Computed properties of Ta3TiW4 (Cmmm)

Ta3TiW4 was derived from Ta3NbW4 (Cmmm; itself made from Ta by substitution) by replacing Nb by Ti.

We optimised the atoms and lattice with plane-wave r2SCAN in our DFT code, keeping the symmetry. For comparison we relaxed it with PBEsol (our DFT code).

Computing times, on virtual CPUs of a shared AMD EPYC server
Method | k-points | One run
r2SCAN (our DFT code) | 7×7×8 | 70 s on 1 CPU
PBEsol (our DFT code) | 7×7×8 | 36 s on 1 CPU
OFR2 (VASP) | 7×7×8 | not given
r2SCAN+D3(BJ)-ATM (our DFT code) | 7×7×8 | 35 s on 1 CPU
HSE06 (our DFT code) | 6×6×7 | 46 s on 6 CPUs
HISS+SOC (our DFT code) | 6×6×7 | 2.4 min on 16 CPUs
PBEsol+DMFT (w2dynamics) | 8×6×6 | not given
One run is the wall time to compute the 8-atom cell from scratch, at fixed geometry with those k-points, plus any analysis of its bands, orbitals and charges, which differs between methods. DMFT's k-points and times are for primitive cells, which can have fewer atoms, and one run covers its bands and all the iterations of its loop.

The resistivity is only the part that phonons cause in a perfect, ordered crystal, by the Boltzmann equation with harmonic phonons and no thermal expansion. In tests, half of 74 compounds measured 1.1 to 2 times r2SCAN's value, or 1.2 to 2.1 times PBEsol's, in part from their defects. A quarter measured more, carbides often several times as much, and a few about a third less than was computed. Spin-orbit coupling is left out, and can matter with Ta or W: in tests with Ta, W, Re, Ir and Pt, leaving it out put the resistivity 4 to 36% low. The mean over directions is the inverse of the mean conductivity, and is near a polycrystal's value.

data_Ta3TiW4
_symmetry_space_group_name_H-M 'Cmmm'
_symmetry_Int_Tables_number 65
_cell_length_a 6.421
_cell_length_b 9.096
_cell_length_c 4.545
_cell_angle_alpha 90
_cell_angle_beta 90
_cell_angle_gamma 90
loop_
_atom_site_label
_atom_site_fract_x
_atom_site_fract_y
_atom_site_fract_z
Ti1 0 0.5 0.5
Ta1 0 0.2514 0
Ta2 0 0 0.5
W1 0.2499 0 0
W2 0.25 0.25 0.5

At 0 K, r2SCAN finds no imaginary vibration in a supercell of 96 atoms.

Property | Method and value
Formation energy (eV/atom) | r2SCAN gives −0.040, PBEsol gives −0.055
Volume per atom (Å³) | r2SCAN gives 16.59, PBEsol gives 16.29
Resistivity from phonons at 300 K (mean over directions), in μΩ cm | r2SCAN gives 11.89, PBEsol gives 10.20
Bulk modulus (GPa) | PBEsol gives 246

It has no band gap in r2SCAN, and the states at the Fermi level are mainly W d and Ta d. It has none in HSE06 or HISS+SOC either. Dynamical mean-field theory (PBEsol+DMFT in w2dynamics; U = 3.7 eV and J = 0.57 eV on Ti d) describes the paramagnet at 600 K. Such results depend on U and J. The paramagnet is a Fermi liquid. It has a mass enhancement of 1.0 and no large unscreened d moment.